Relaxed structures: In3Ga3PAs5

The amount of C in In3Ga3PAs5 was varied, by putting it in place of one As atom (site 2 of 5) in cells of 36 and 12 atoms. In each cell the atoms and the lattice relaxed.

C substituting for As (site 2 of 5) in In3Ga3PAs5 (P3m1), 6.67% C, spin-polarized, relaxed in PBE (VASP):
{"group": "P31m", "cell": {"a": 7.15, "c": 20.54}, "sites": [["As", "1a", 0, 0, 0.9672], ["As", "2b", "1/3", "2/3", 0.2877], ["As", "2b", "1/3", "2/3", 0.971], ["As", "3c", 0, 0.3258, 0.1314], ["As", "3c", 0, 0.327, 0.4561], ["As", "3c", 0, 0.3366, 0.7876], ["C", "1a", 0, 0, 0.2835], ["Ga", "1a", 0, 0, 0.1857], ["Ga", "1a", 0, 0, 0.5009], ["Ga", "2b", "1/3", "2/3", 0.1683], ["Ga", "2b", "1/3", "2/3", 0.494], ["Ga", "3c", 0, 0.329, 0.0104], ["In", "1a", 0, 0, 0.8375], ["In", "2b", "1/3", "2/3", 0.8415], ["In", "3c", 0, 0.2875, 0.3249], ["In", "3c", 0, 0.3368, 0.6574], ["P", "1a", 0, 0, 0.6171], ["P", "2b", "1/3", "2/3", 0.6119]]}

C substituting for As (site 2 of 5) in In3Ga3PAs5 (P3m1), 20% C, spin-polarized, relaxed in PBE (VASP):
12
Lattice="2.0135 -3.4875 0 2.0135 3.4875 0 0 0 20.4687" pbc="T T T"
Ga 2.013 1.162 0.338
As 2.013 1.162 2.805
Ga 0 0 3.853
C 0 0 5.824
In 2.013 1.162 6.401
As 2.013 1.162 9.17
Ga 0 0 10.055
P 0 0 12.469
In 2.013 1.162 13.431
As 2.013 1.162 16.106
In 0 0 17.278
As 0 0 19.922
